Relaxed structures: CdTe

Films of CdTe with (11-20) faces were cut to different thicknesses. Each has the bulk's composition, and bare surfaces. The in-plane lattice was held at the bulk's, and all atoms relaxed.

The (11-20) surface of CdTe (P63mc), 6.9 Å film, relaxed in PBEsol (Quantum ESPRESSO):
12
Lattice="7.5301 0 0 0 7.9538 0 0 0 17.5915" pbc="T T F"
Te 4.745 1.495 6.318
Te 0.98 6.459 6.318
Cd 7.337 0.891 7.016
Cd 3.572 7.063 7.016
Cd 3.937 2.543 8.796
Te 1.058 2.661 8.796
Te 4.823 5.293 8.796
Cd 0.172 5.411 8.796
Cd 7.337 0.891 10.576
Cd 3.572 7.063 10.576
Te 4.745 1.495 11.273
Te 0.98 6.459 11.273

The (11-20) surface of CdTe (P63mc), 6.9 Å film, relaxed in optB88-vdW (SIESTA):
12
Lattice="7.6897 0 0 0 8.1055 0 0 0 17.5915" pbc="T T F"
Te 4.836 1.553 6.243
Te 0.992 6.552 6.243
Cd 7.488 0.899 6.949
Cd 3.643 7.207 6.949
Cd 4.045 2.585 8.796
Te 1.084 2.686 8.796
Te 4.929 5.419 8.796
Cd 0.2 5.52 8.796
Cd 7.488 0.899 10.642
Cd 3.643 7.207 10.642
Te 4.836 1.553 11.348
Te 0.992 6.552 11.348

The (11-20) surface of CdTe (P63mc), 9.2 Å film, relaxed in PBEsol (Quantum ESPRESSO):
16
Lattice="7.5301 0 0 0 7.9538 0 0 0 19.8873" pbc="T T F"
Te 4.734 1.437 6.282
Te 0.969 6.517 6.282
Cd 7.293 0.885 7.128
Cd 3.528 7.068 7.128
Cd 3.875 2.596 8.663
Cd 0.11 5.358 8.663
Te 1.028 2.665 8.857
Te 4.793 5.289 8.857
Te 4.793 1.312 11.03
Te 1.028 6.641 11.03
Cd 0.11 1.381 11.224
Cd 3.875 6.573 11.224
Cd 3.528 3.091 12.759
Cd 7.293 4.862 12.759
Te 0.969 2.54 13.605
Te 4.734 5.414 13.605

The (11-20) surface of CdTe (P63mc), 13.8 Å film, relaxed in PBEsol (Quantum ESPRESSO):
24
Lattice="7.5301 0 0 0 7.9538 0 0 0 24.4788" pbc="T T F"
Te 4.698 1.447 6.292
Te 0.933 6.507 6.292
Cd 7.26 0.883 7.113
Cd 3.495 7.07 7.113
Cd 3.839 2.6 8.681
Cd 0.073 5.353 8.681
Te 0.999 2.67 8.833
Te 4.764 5.284 8.833
Te 4.768 1.328 11.04
Te 1.003 6.626 11.04
Cd 0.066 1.334 11.144
Cd 3.831 6.62 11.144
Cd 3.831 2.643 13.334
Cd 0.066 5.311 13.334
Te 1.003 2.649 13.438
Te 4.768 5.305 13.438
Te 4.764 1.307 15.646
Te 0.999 6.646 15.646
Cd 0.073 1.376 15.798
Cd 3.839 6.577 15.798
Cd 3.495 3.094 17.366
Cd 7.26 4.86 17.366
Te 0.933 2.53 18.186
Te 4.698 5.423 18.186
